Computed properties of KInSbH (R3m)

The starting structure is a calculated one from the Alexandria database (agm005180886).

Method
We optimised the atoms and lattice with plane-wave HSE06 in our DFT code, keeping the symmetry. We then ran MS-PBEl (VASP) on the result. For comparison we relaxed it with r2SCAN (our DFT code) and the machine-learned potential PET-OMat-S+D3(BJ).

Computing times, on virtual CPUs of a shared Intel Xeon server
Method | k-points | One run
HSE06 (our DFT code) | 7×7×7 | 84 s on 4 CPUs
HSE06 (VASP) | 4×4×4 | not given
r2SCAN (our DFT code) | 7×7×7 | 69 s on 1 CPU
MS-PBEl (VASP) | 7×7×7 | not given
r2SCAN+D3(BJ) (our DFT code) | 7×7×7 | 30 s on 1 CPU
HISS (our DFT code) | 4×4×4 | 72 s on 1 CPU
PET-OMat-S+D3(BJ) | n/a | under 1 s on 1 CPU
One run is the wall time to compute the 4-atom cell from scratch, at fixed geometry with those k-points, plus any analysis of its bands, orbitals and charges, which differs between methods. Semilocal runs correct the energies, forces and stresses of HSE06 (VASP) and HISS (our DFT code) for a coarse k-mesh, and a single run's time leaves them out.

Spin-orbit coupling is left out of the properties listed below, though the crystal holds Sb. MS-PBEl is a meta-GGA “made simple”, meant for molecules on metals. MS-PBEl typically makes a semiconductor's gap 0.7 eV too narrow.

Structure
The crystal is trigonal (R3m). Its primitive cell in extended XYZ format, in Å:
4
Lattice="-2.2842 3.9564 0 2.2842 3.9564 0 -2.2842 -1.3188 -6.5175" pbc="T T T"
H 0 5.275 -1.059
K 0 2.638 -6.503
In 0 5.275 -2.884
Sb -2.284 3.956 -3.917

K has 3 H at 2.85 Å; In has 1 H at 1.82 and 3 Sb at 2.83 Å.

Properties
Property | Method and value
Band gap (eV) | HSE06 gives 1.43, r2SCAN gives 1.19, MS-PBEl gives 0.89
Formation energy (eV/atom) | HSE06 gives −0.334, r2SCAN gives −0.382, PET-OMat-S+D3(BJ) gives −0.251
Volume per atom (Å³) | HSE06 gives 29.45, r2SCAN gives 29.31, PET-OMat-S+D3(BJ) gives 28.44
Bulk modulus (GPa) | PET-OMat-S+D3(BJ) gives 23
Harmonic-mean electron mass (m_e) | r2SCAN gives 0.092, MS-PBEl gives 0.074
Shear modulus (GPa) | PET-OMat-S+D3(BJ) gives 12
Debye temperature from elasticity (K) | PET-OMat-S+D3(BJ) gives 186
Highest TO phonon at Γ (cm⁻¹) | PET-OMat-S+D3(BJ) gives 1399

In HSE06 the gap is nearly direct; the valence edge is mainly Sb p; the conduction edge is mainly In s and Sb s.

Stability
At 0 K, PBEsol in our DFT code finds no imaginary vibration at the zone centre.